Monoclinic Y4AsP2Se from first principles

The starting structure is a calculated one from the Alexandria database (agm004815594).

The geometry is from r2SCAN (our DFT code, 500 eV cutoff) under symmetry constraints. Values from PBEsol (our DFT code), the machine-learned potential PET-MAD-S 1.6 and MS-PBEl (VASP) follow a separate relaxation.

Computing times, on virtual CPUs of a shared AMD EPYC server
Method | k-points | One run
r2SCAN (our DFT code) | 6×10×6 | 2.6 min on 1 CPU
PBEsol (our DFT code) | 6×10×6 | 63 s on 1 CPU
MS-PBEl (VASP) | 6×10×6 | not given
r2SCAN+SOC (our DFT code) | 6×10×6 | 90 s on 4 CPUs
HSE06 (our DFT code) | 5×8×5 | 48 s on 6 CPUs
PET-MAD-S 1.6 | n/a | under 1 s on 1 CPU
One run is the wall time to compute the 8-atom cell from scratch, at fixed geometry with those k-points, plus any analysis of its bands, orbitals and charges, which differs between methods.

The formation energy's elemental references include orthorhombic P. MS-PBEl is a meta-GGA “made simple”, meant for molecules on metals. The density of states is a broadened average over interpolated bands, and can be 20% or more from the value at the Fermi level itself.

The crystal is monoclinic (P2/m). Its primitive cell in POSCAR format:
Y4AsP2Se
1.0
7.0131 0 -0.0016
0 4.0481 0
-2.3272 0 6.6416
P As Se Y
2 1 1 4
Direct
0 0.5 0.5
0.5 0 0.5
0 0 0
0.5 0.5 0
0.2406 0 0.7359
0.7594 0 0.2641
0.2492 0.5 0.2597
0.7508 0.5 0.7403

Property | Method and value
Formation energy (eV/atom) | r2SCAN gives −1.991, PBEsol gives −1.777, PET-MAD-S 1.6 gives −1.963, MS-PBEl gives −1.802
Volume per atom (Å³) | r2SCAN gives 23.57, PBEsol gives 22.68, PET-MAD-S 1.6 gives 23.65, MS-PBEl gives 23.75
Bulk modulus (GPa) | r2SCAN gives 87, PBEsol gives 89, PET-MAD-S 1.6 gives 76
Density of states at E_F (states/eV per atom) | r2SCAN gives 0.21, PBEsol gives 0.21, MS-PBEl gives 0.21
Shear modulus (GPa) | r2SCAN gives 61, PBEsol gives 60, PET-MAD-S 1.6 gives 53
Debye temperature from elasticity (K) | r2SCAN gives 400, PBEsol gives 394, PET-MAD-S 1.6 gives 374
Highest phonon at Γ (cm⁻¹) | PBEsol gives 306, PET-MAD-S 1.6 gives 282

It has no band gap in r2SCAN, and the states at the Fermi level are mainly Y d. It has none in HSE06 either.

At 0 K, PBEsol finds no imaginary vibration at the zone centre.